Trigonal SrYZn2Ga2 from first principles

The starting structure is a calculated one from the Alexandria database (agm004752760).

Method
r2SCAN: meta-GGA DFT (our DFT code), gave the structure
PBEsol: plane-wave DFT (our DFT code), relaxed for itself
MACE-MPA-0: machine-learned potential, relaxed for itself

Computing times, on virtual CPUs of a shared AMD EPYC server
Method | k-points | One run
r2SCAN (our DFT code) | 9×9×5 | 33 s on 1 CPU
r2SCAN (VASP) | 9×9×5 | not given
PBEsol (our DFT code) | 9×9×5 | 23 s on 1 CPU
r2SCAN+SOC (our DFT code) | 9×9×5 | 73 s on 1 CPU
mBEEF (VASP) | 9×9×5 | not given
HSE06 (our DFT code) | 9×9×5 | 48 s on 6 CPUs
HISS (our DFT code) | 9×9×5 | 42 s on 6 CPUs
MACE-MPA-0 | n/a | under 1 s on 1 CPU
One run is the wall time to compute the 6-atom cell from scratch, at fixed geometry with those k-points, plus any analysis of its bands, orbitals and charges, which differs between methods.

The density of states is a broadened average over interpolated bands, and can be 20% or more from the value at the Fermi level itself.

Properties
Property | Method and value
Formation energy (eV/atom) | r2SCAN gives −0.574, PBEsol gives −0.521, MACE-MPA-0 gives −0.508
Volume per atom (Å³) | r2SCAN gives 22.33, PBEsol gives 21.66, MACE-MPA-0 gives 22.69
Bulk modulus (GPa) | PBEsol gives 57, MACE-MPA-0 gives 49
Density of states at E_F (states/eV per atom) | r2SCAN gives 0.36, PBEsol gives 0.39
Shear modulus (GPa) | PBEsol gives 42, MACE-MPA-0 gives 37
Debye temperature from elasticity (K) | PBEsol gives 318, MACE-MPA-0 gives 303
Highest phonon at Γ (cm⁻¹) | PBEsol gives 208, MACE-MPA-0 gives 181

It has no band gap in r2SCAN. It has none in HSE06 or HISS either.

Stability
At 0 K, PBEsol finds no imaginary vibration at the zone centre.

Structure
The crystal is trigonal, P-3m1 (No. 164), with a = 4.463 Å, c = 7.768 Å. Its sites are Zn 2d (1/3, 2/3, 0.299); Ga 2d (2/3, 1/3, 0.294); Sr 1a (0, 0, 0); Y 1b (0, 0, 1/2).